Computed properties of NaNbSeS (P-6m2)

The starting structure is that of NaNbSe2 (P6_3/mmc), with half of the Se replaced by S in one ordered arrangement.

LDA: plane-wave DFT (GPAW), gave the structure
HSEsol: hybrid DFT (VASP), at the LDA geometry
PET-MAD-S 1.6: machine-learned potential, relaxed for itself

Computing times, on virtual CPUs of a shared server
Method | k-points | One run
LDA (GPAW) | 9×9×2 | 76 s on 2 CPUs
HSEsol (VASP) | 5×5×1 | not given
PET-MAD-S 1.6 | n/a | under 1 s on 1 CPU
One run is the wall time to compute the 8-atom cell from scratch, at fixed geometry with those k-points, plus any analysis of its bands, orbitals and charges, which differs between methods.

The HSEsol k-mesh misses a band edge, which was reached by a step of 0.14 eV along the LDA bands. The formation energy's elemental references include the S8 molecule. In LDA, the conduction edge lies off the points of symmetry and was only roughly located, which at times puts the electron mass 10% or more off.

data_NaNbSeS
_symmetry_space_group_name_H-M 'P-6m2'
_symmetry_Int_Tables_number 187
_cell_length_a 3.409
_cell_length_b 3.409
_cell_length_c 14.355
_cell_angle_alpha 90
_cell_angle_beta 90
_cell_angle_gamma 120
loop_
_atom_site_label
_atom_site_fract_x
_atom_site_fract_y
_atom_site_fract_z
Na1 0 0 0.2408
S1 0.3333 0.6667 0.1055
Se1 0.6667 0.3333 0.3851
Nb1 0 0 0
Nb2 0 0 0.5

Na has 3 S at 2.77 and 3 Se at 2.86 Å.

Property | Method and value
Band gap (eV) | LDA gives 0.53, HSEsol gives 1.06
Formation energy (eV/atom) | LDA gives −1.259, PET-MAD-S 1.6 gives −1.321
Volume per atom (Å³) | LDA gives 18.06, PET-MAD-S 1.6 gives 19.10
Bulk modulus (GPa) | LDA gives 82, PET-MAD-S 1.6 gives 71
Harmonic-mean electron mass (m_e) | LDA gives 0.500
Shear modulus (GPa) | LDA gives 52, PET-MAD-S 1.6 gives 46
Debye temperature from elasticity (K) | LDA gives 396, PET-MAD-S 1.6 gives 376

In LDA the gap is indirect; the valence edge is mainly Nb d; the conduction edge is mainly Nb d.

At 0 K, LDA finds no imaginary vibration at the zone centre.